Relaxed structures: Sn2SSe2Te

Films of Sn2SSe2Te with (110) faces were cut to different thicknesses. Each has the bulk's composition, and bare surfaces. Indices refer to the conventional cell of the ordered crystal (Imm2). The in-plane lattice was held at the bulk's, and all atoms relaxed.

Sn2SSe2Te (Imm2), relaxed in r2SCAN:
{"group": "Imm2", "cell": {"a": 7.678, "b": 8.026, "c": 10.962}, "sites": [["S", "4d", 0, 0.2241, 0.1358], ["Se", "4c", 0.2491, 0, 0.3768], ["Se", "4d", 0, 0.2611, 0.6241], ["Sn", "4c", 0.2445, 0, 0.1281], ["Sn", "4d", 0, 0.2406, 0.3732], ["Te", "4c", 0.2306, 0, 0.8619]]}

The (110) surface of Sn2SSe2Te (Imm2), 5.4 Å film, relaxed in PBEsol:
12
Lattice="7.7192 0.0011 0 -0.0008 7.7192 0 0 0 15.8334" pbc="T T F"
Se 5.874 0.089 6.251
Se 2.096 0.155 6.369
S 2.208 4.352 6.501
Sn 0.107 6.096 6.844
Te 6.052 3.814 6.894
Sn 4.16 5.995 6.853
Te 4.494 2.256 8.939
Sn 2.212 0.482 8.99
Sn 2.313 4.148 8.98
S 3.955 6.1 9.332
Se 0.433 6.212 9.464
Se 0.5 2.434 9.583

The (110) surface of Sn2SSe2Te (Imm2), 10.9 Å film, relaxed in PBEsol:
24
Lattice="7.7192 0.0011 0 -0.0008 7.7192 0 0 0 21.2729" pbc="T T F"
Se 5.93 7.567 5.919
Se 2.1 0.169 6.469
S 2.143 4.309 6.638
Te 5.882 3.759 6.81
Sn 4.061 6.019 6.81
Sn 0.143 6.011 6.876
Te 4.487 2.273 8.911
Sn 2.227 0.367 9.201
Se 0.333 2.391 9.271
Sn 2.3 4.253 9.277
S 4.073 6.147 9.277
Se 0.33 6.192 9.488
Se 6.269 4.413 11.785
S 6.315 0.67 11.996
Sn 0.49 2.442 11.996
Se 2.351 4.409 12.002
Sn 4.375 2.516 12.072
Te 2.47 0.255 12.362
Sn 6.45 4.599 14.396
Sn 6.443 0.682 14.463
Te 0.984 6.58 14.463
S 0.433 2.599 14.635
Se 4.574 2.643 14.804
Se 4.895 6.532 15.354

The (110) surface of Sn2SSe2Te (Imm2), 16.3 Å film, relaxed in PBEsol:
36
Lattice="7.7192 0.0011 0 -0.0008 7.7192 0 0 0 26.7124" pbc="T T F"
Se 5.951 7.54 5.911
Se 2.087 0.165 6.486
S 2.118 4.309 6.646
Te 5.852 3.754 6.792
Sn 4.048 6.019 6.806
Sn 0.135 5.994 6.906
Te 4.497 2.273 8.952
Sn 2.216 0.365 9.228
Se 0.341 2.388 9.288
Sn 2.298 4.246 9.299
S 4.061 6.153 9.267
Se 0.315 6.185 9.505
Se 6.319 4.427 11.929
Sn 0.469 2.454 12.044
Se 2.403 4.37 11.982
S 6.339 0.669 12.093
Sn 4.447 2.491 12.081
Te 2.434 0.264 12.269
Te 0.913 6.462 14.444
S 0.509 2.557 14.62
Sn 6.405 4.45 14.632
Sn 6.442 0.708 14.668
Se 4.526 6.493 14.73
Se 4.47 2.577 14.783
Se 2.711 0.861 17.208
Se 6.508 0.837 17.424
S 2.743 4.835 17.446
Sn 4.65 6.598 17.413
Sn 0.812 6.68 17.485
Te 6.623 4.4 17.76
Sn 2.903 1.042 19.807
Te 5.142 3.045 19.921
Sn 2.877 4.848 19.906
S 4.587 6.778 20.066
Se 1.011 6.809 20.226
Se 1.356 2.945 20.801
